Relaxed structures: Ta

One point defect at a time was put into pure Ta: Ta vacancy; Ta interstitial; H interstitial. The perfect cell has 32 atoms. Its lattice was held, and the atoms relaxed.

A neutral Ta vacancy in Ta (Im-3m), 32-atom cell, relaxed in r2SCAN (VASP):
{"group": "Fm-3m", "cell": {"a": 13.232}, "sites": [["Ta", "4b", 0, 0, 0.5], ["Ta", "8c", 0.25, 0.25, 0.25], ["Ta", "24d", 0, 0.25, 0.25], ["Ta", "24e", 0, 0, 0.2579], ["Ta", "32f", 0.118, 0.118, 0.118], ["Ta", "32f", 0.1274, 0.1274, 0.3726]]}

A neutral Ta interstitial in Ta (Im-3m), 32-atom cell, relaxed in r2SCAN (VASP):
{"group": "I-42m", "cell": {"a": 9.357, "c": 13.232}, "sites": [["Ta", "2b", 0, 0, 0.5], ["Ta", "8i", 0.1186, 0.1186, 0.3166], ["Ta", "8i", 0.1192, 0.1192, 0.0634], ["Ta", "8i", 0.1292, 0.1292, 0.814], ["Ta", "8i", 0.1646, 0.1646, 0.5836], ["Ta", "16j", 0.1082, 0.3673, 0.1931], ["Ta", "16j", 0.1229, 0.3745, 0.4385]]}

A neutral H interstitial in Ta (Im-3m), 32-atom cell, relaxed in r2SCAN (VASP):
{"group": "I-42m", "cell": {"a": 9.357, "c": 13.232}, "sites": [["H", "2b", 0, 0, 0.5], ["Ta", "8i", 0.1251, 0.1251, 0.0624], ["Ta", "8i", 0.1252, 0.1252, 0.8129], ["Ta", "8i", 0.1253, 0.1253, 0.3112], ["Ta", "8i", 0.1291, 0.1291, 0.5651], ["Ta", "16j", 0.124, 0.3743, 0.1877], ["Ta", "16j", 0.1251, 0.3746, 0.9377]]}

A neutral H interstitial in Ta (Im-3m), 32-atom cell, relaxed in PBEsol (VASP):
{"group": "I-42m", "cell": {"a": 9.28, "c": 13.124}, "sites": [["H", "2a", 0, 0, 0], ["Ta", "8i", 0.1248, 0.1248, 0.5625], ["Ta", "8i", 0.1251, 0.1251, 0.8116], ["Ta", "8i", 0.1252, 0.1252, 0.3128], ["Ta", "8i", 0.1295, 0.1295, 0.0651], ["Ta", "16j", 0.1236, 0.3742, 0.6878], ["Ta", "16j", 0.1249, 0.3745, 0.4376]]}
